Relaxed structures: Na2Zn2GeSn

In Na2Zn2GeSn, every Zn atom was replaced by Ga, Ag, Cd or Hg. Each began in the structure of Na2Zn2GeSn, and the atoms and the lattice relaxed within its symmetry.

Na2Zn2GeSn (P-6m2), unstable to distortion according to a learned potential, relaxed in r2SCAN (VASP):
{"group": "P-6m2", "cell": {"a": 4.55, "c": 6.985}, "sites": [["Ge", "1e", "2/3", "1/3", 0], ["Na", "2g", 0, 0, 0.238], ["Sn", "1d", "1/3", "2/3", 0.5], ["Zn", "1c", "1/3", "2/3", 0], ["Zn", "1f", "2/3", "1/3", 0.5]]}

Na2Zn2GeSn (P-6m2), unstable to distortion according to a learned potential, relaxed in PBEsol (VASP):
{"group": "P-6m2", "cell": {"a": 4.563, "c": 6.793}, "sites": [["Ge", "1e", "2/3", "1/3", 0], ["Na", "2g", 0, 0, 0.2401], ["Sn", "1d", "1/3", "2/3", 0.5], ["Zn", "1c", "1/3", "2/3", 0], ["Zn", "1f", "2/3", "1/3", 0.5]]}

Na2Zn2GeSn (P-6m2), unstable to distortion according to a learned potential, relaxed in PBEsol+SOC (our DFT code):
{"group": "P-6m2", "cell": {"a": 4.556, "c": 6.815}, "sites": [["Ge", "1e", "2/3", "1/3", 0], ["Na", "2g", 0, 0, 0.2395], ["Sn", "1d", "1/3", "2/3", 0.5], ["Zn", "1c", "1/3", "2/3", 0], ["Zn", "1f", "2/3", "1/3", 0.5]]}

Na2Zn2GeSn (P-6m2), unstable to distortion according to a learned potential, relaxed in BEEF-vdW (VASP):
{"group": "P-6m2", "cell": {"a": 4.66, "c": 7.22}, "sites": [["Ge", "1e", "2/3", "1/3", 0], ["Na", "2g", 0, 0, 0.2385], ["Sn", "1d", "1/3", "2/3", 0.5], ["Zn", "1c", "1/3", "2/3", 0], ["Zn", "1f", "2/3", "1/3", 0.5]]}

Na2Zn2GeSn (P-6m2), unstable to distortion according to a learned potential, relaxed in r2SCAN+SOC (our DFT code):
{"group": "P-6m2", "cell": {"a": 4.546, "c": 7.024}, "sites": [["Ge", "1e", "2/3", "1/3", 0], ["Na", "2g", 0, 0, 0.2388], ["Sn", "1d", "1/3", "2/3", 0.5], ["Zn", "1c", "1/3", "2/3", 0], ["Zn", "1f", "2/3", "1/3", 0.5]]}

Na2Zn2GeSn (P-6m2), unstable to distortion according to a learned potential, relaxed in HSE06 (our DFT code):
{"group": "P-6m2", "cell": {"a": 4.604, "c": 6.973}, "sites": [["Ge", "1e", "2/3", "1/3", 0], ["Na", "2g", 0, 0, 0.2394], ["Sn", "1d", "1/3", "2/3", 0.5], ["Zn", "1c", "1/3", "2/3", 0], ["Zn", "1f", "2/3", "1/3", 0.5]]}

Na2Zn2GeSn (P-6m2), unstable to distortion according to a learned potential, relaxed in LDA (SIESTA):
{"group": "P-6m2", "cell": {"a": 4.52, "c": 6.564}, "sites": [["Ge", "1e", "2/3", "1/3", 0], ["Na", "2g", 0, 0, 0.2407], ["Sn", "1d", "1/3", "2/3", 0.5], ["Zn", "1c", "1/3", "2/3", 0], ["Zn", "1f", "2/3", "1/3", 0.5]]}

Na2Ga2GeSn (P-6m2), unstable to distortion according to a learned potential, relaxed in PBEsol (VASP):
{"group": "P-6m2", "cell": {"a": 4.853, "c": 6.104}, "sites": [["Ga", "1c", "1/3", "2/3", 0], ["Ga", "1f", "2/3", "1/3", 0.5], ["Ge", "1e", "2/3", "1/3", 0], ["Na", "2g", 0, 0, 0.241], ["Sn", "1d", "1/3", "2/3", 0.5]]}

Na2Ga2GeSn (P-6m2), unstable to distortion according to a learned potential, relaxed in PBEsol+SOC (our DFT code):
{"group": "P-6m2", "cell": {"a": 4.853, "c": 6.101}, "sites": [["Ga", "1c", "1/3", "2/3", 0], ["Ga", "1f", "2/3", "1/3", 0.5], ["Ge", "1e", "2/3", "1/3", 0], ["Na", "2g", 0, 0, 0.2411], ["Sn", "1d", "1/3", "2/3", 0.5]]}

Na2Ga2GeSn (P-6m2), unstable to distortion according to a learned potential, relaxed in r2SCAN+SOC (our DFT code):
{"group": "P-6m2", "cell": {"a": 4.837, "c": 6.217}, "sites": [["Ga", "1c", "1/3", "2/3", 0], ["Ga", "1f", "2/3", "1/3", 0.5], ["Ge", "1e", "2/3", "1/3", 0], ["Na", "2g", 0, 0, 0.2402], ["Sn", "1d", "1/3", "2/3", 0.5]]}

Na2Ga2GeSn (P-6m2), unstable to distortion according to a learned potential, relaxed in HSE06 (our DFT code):
{"group": "P-6m2", "cell": {"a": 4.834, "c": 6.338}, "sites": [["Ga", "1c", "1/3", "2/3", 0], ["Ga", "1f", "2/3", "1/3", 0.5], ["Ge", "1e", "2/3", "1/3", 0], ["Na", "2g", 0, 0, 0.2404], ["Sn", "1d", "1/3", "2/3", 0.5]]}

Na2Ag2GeSn (P-6m2), unstable to distortion according to a learned potential, relaxed in PBEsol (VASP):
{"group": "P-6m2", "cell": {"a": 4.794, "c": 6.112}, "sites": [["Ag", "1c", "1/3", "2/3", 0], ["Ag", "1f", "2/3", "1/3", 0.5], ["Ge", "1e", "2/3", "1/3", 0], ["Na", "2g", 0, 0, 0.2422], ["Sn", "1d", "1/3", "2/3", 0.5]]}

Na2Ag2GeSn (P-6m2), unstable to distortion according to a learned potential, relaxed in PBEsol+SOC (our DFT code):
{"group": "P-6m2", "cell": {"a": 4.789, "c": 6.121}, "sites": [["Ag", "1c", "1/3", "2/3", 0], ["Ag", "1f", "2/3", "1/3", 0.5], ["Ge", "1e", "2/3", "1/3", 0], ["Na", "2g", 0, 0, 0.2421], ["Sn", "1d", "1/3", "2/3", 0.5]]}

Na2Ag2GeSn (P-6m2), unstable to distortion according to a learned potential, relaxed in r2SCAN+SOC (our DFT code):
{"group": "P-6m2", "cell": {"a": 4.8, "c": 6.261}, "sites": [["Ag", "1c", "1/3", "2/3", 0], ["Ag", "1f", "2/3", "1/3", 0.5], ["Ge", "1e", "2/3", "1/3", 0], ["Na", "2g", 0, 0, 0.241], ["Sn", "1d", "1/3", "2/3", 0.5]]}

Na2Ag2GeSn (P-6m2), unstable to distortion according to a learned potential, relaxed in HSE06 (our DFT code):
{"group": "P-6m2", "cell": {"a": 4.84, "c": 6.264}, "sites": [["Ag", "1c", "1/3", "2/3", 0], ["Ag", "1f", "2/3", "1/3", 0.5], ["Ge", "1e", "2/3", "1/3", 0], ["Na", "2g", 0, 0, 0.2415], ["Sn", "1d", "1/3", "2/3", 0.5]]}

Na2Cd2GeSn (P-6m2), relaxed in PBEsol (VASP):
{"group": "P-6m2", "cell": {"a": 4.846, "c": 6.789}, "sites": [["Cd", "1c", "1/3", "2/3", 0], ["Cd", "1f", "2/3", "1/3", 0.5], ["Ge", "1e", "2/3", "1/3", 0], ["Na", "2g", 0, 0, 0.2423], ["Sn", "1d", "1/3", "2/3", 0.5]]}

Na2Cd2GeSn (P-6m2), relaxed in PBEsol+SOC (our DFT code):
{"group": "P-6m2", "cell": {"a": 4.839, "c": 6.788}, "sites": [["Cd", "1c", "1/3", "2/3", 0], ["Cd", "1f", "2/3", "1/3", 0.5], ["Ge", "1e", "2/3", "1/3", 0], ["Na", "2g", 0, 0, 0.2422], ["Sn", "1d", "1/3", "2/3", 0.5]]}

Na2Cd2GeSn (P-6m2), relaxed in r2SCAN+SOC (our DFT code):
{"group": "P-6m2", "cell": {"a": 4.852, "c": 6.945}, "sites": [["Cd", "1c", "1/3", "2/3", 0], ["Cd", "1f", "2/3", "1/3", 0.5], ["Ge", "1e", "2/3", "1/3", 0], ["Na", "2g", 0, 0, 0.2415], ["Sn", "1d", "1/3", "2/3", 0.5]]}

Na2Cd2GeSn (P-6m2), relaxed in HSE06 (our DFT code):
{"group": "P-6m2", "cell": {"a": 4.877, "c": 6.994}, "sites": [["Cd", "1c", "1/3", "2/3", 0], ["Cd", "1f", "2/3", "1/3", 0.5], ["Ge", "1e", "2/3", "1/3", 0], ["Na", "2g", 0, 0, 0.2419], ["Sn", "1d", "1/3", "2/3", 0.5]]}

Na2Hg2GeSn (P-6m2), unstable to distortion according to a learned potential, relaxed in PBEsol (VASP):
{"group": "P-6m2", "cell": {"a": 4.805, "c": 6.956}, "sites": [["Ge", "1e", "2/3", "1/3", 0], ["Hg", "1c", "1/3", "2/3", 0], ["Hg", "1f", "2/3", "1/3", 0.5], ["Na", "2g", 0, 0, 0.2418], ["Sn", "1d", "1/3", "2/3", 0.5]]}

Na2Hg2GeSn (P-6m2), unstable to distortion according to a learned potential, relaxed in PBEsol+SOC (our DFT code):
{"group": "P-6m2", "cell": {"a": 4.78, "c": 6.933}, "sites": [["Ge", "1e", "2/3", "1/3", 0], ["Hg", "1c", "1/3", "2/3", 0], ["Hg", "1f", "2/3", "1/3", 0.5], ["Na", "2g", 0, 0, 0.2417], ["Sn", "1d", "1/3", "2/3", 0.5]]}

Na2Hg2GeSn (P-6m2), unstable to distortion according to a learned potential, relaxed in BEEF-vdW (VASP):
{"group": "P-6m2", "cell": {"a": 4.964, "c": 7.297}, "sites": [["Ge", "1e", "2/3", "1/3", 0], ["Hg", "1c", "1/3", "2/3", 0], ["Hg", "1f", "2/3", "1/3", 0.5], ["Na", "2g", 0, 0, 0.2425], ["Sn", "1d", "1/3", "2/3", 0.5]]}

Na2Hg2GeSn (P-6m2), unstable to distortion according to a learned potential, relaxed in r2SCAN+SOC (our DFT code):
{"group": "P-6m2", "cell": {"a": 4.785, "c": 7.127}, "sites": [["Ge", "1e", "2/3", "1/3", 0], ["Hg", "1c", "1/3", "2/3", 0], ["Hg", "1f", "2/3", "1/3", 0.5], ["Na", "2g", 0, 0, 0.2406], ["Sn", "1d", "1/3", "2/3", 0.5]]}

Na2Hg2GeSn (P-6m2), unstable to distortion according to a learned potential, relaxed in HSE06 (our DFT code):
{"group": "P-6m2", "cell": {"a": 4.83, "c": 7.12}, "sites": [["Ge", "1e", "2/3", "1/3", 0], ["Hg", "1c", "1/3", "2/3", 0], ["Hg", "1f", "2/3", "1/3", 0.5], ["Na", "2g", 0, 0, 0.2413], ["Sn", "1d", "1/3", "2/3", 0.5]]}

Na2Hg2GeSn (P-6m2), unstable to distortion according to a learned potential, relaxed in LDA (SIESTA):
{"group": "P-6m2", "cell": {"a": 4.744, "c": 6.666}, "sites": [["Ge", "1e", "2/3", "1/3", 0], ["Hg", "1c", "1/3", "2/3", 0], ["Hg", "1f", "2/3", "1/3", 0.5], ["Na", "2g", 0, 0, 0.242], ["Sn", "1d", "1/3", "2/3", 0.5]]}

Na2Cd2GeSn (P-6m2), held on the lattice of Na2Zn2GeSn, relaxed in r2SCAN (VASP):
{"group": "P-6m2", "cell": {"a": 4.55, "c": 7.022}, "sites": [["Cd", "1c", "1/3", "2/3", 0], ["Cd", "1f", "2/3", "1/3", 0.5], ["Ge", "1e", "2/3", "1/3", 0], ["Na", "2g", 0, 0, 0.2403], ["Sn", "1d", "1/3", "2/3", 0.5]]}

Na2Cd2GeSn (P-6m2), held on the lattice of Na2Zn2GeSn, relaxed in PBEsol (VASP):
{"group": "P-6m2", "cell": {"a": 4.563, "c": 6.791}, "sites": [["Cd", "1c", "1/3", "2/3", 0], ["Cd", "1f", "2/3", "1/3", 0.5], ["Ge", "1e", "2/3", "1/3", 0], ["Na", "2g", 0, 0, 0.2407], ["Sn", "1d", "1/3", "2/3", 0.5]]}

Na2Cd2GeSn (P-6m2), held on the lattice of Na2Zn2GeSn, relaxed in PBEsol+SOC (our DFT code):
{"group": "P-6m2", "cell": {"a": 4.558, "c": 6.808}, "sites": [["Cd", "1c", "1/3", "2/3", 0], ["Cd", "1f", "2/3", "1/3", 0.5], ["Ge", "1e", "2/3", "1/3", 0], ["Na", "2g", 0, 0, 0.2406], ["Sn", "1d", "1/3", "2/3", 0.5]]}

Na2Cd2GeSn (P-6m2), held on the lattice of Na2Zn2GeSn, relaxed in r2SCAN+SOC (our DFT code):
{"group": "P-6m2", "cell": {"a": 4.547, "c": 7.022}, "sites": [["Cd", "1c", "1/3", "2/3", 0], ["Cd", "1f", "2/3", "1/3", 0.5], ["Ge", "1e", "2/3", "1/3", 0], ["Na", "2g", 0, 0, 0.2397], ["Sn", "1d", "1/3", "2/3", 0.5]]}

Na2Cd2GeSn (P-6m2), held on the lattice of Na2Zn2GeSn, relaxed in HSE06 (our DFT code):
{"group": "P-6m2", "cell": {"a": 4.606, "c": 6.963}, "sites": [["Cd", "1c", "1/3", "2/3", 0], ["Cd", "1f", "2/3", "1/3", 0.5], ["Ge", "1e", "2/3", "1/3", 0], ["Na", "2g", 0, 0, 0.2404], ["Sn", "1d", "1/3", "2/3", 0.5]]}
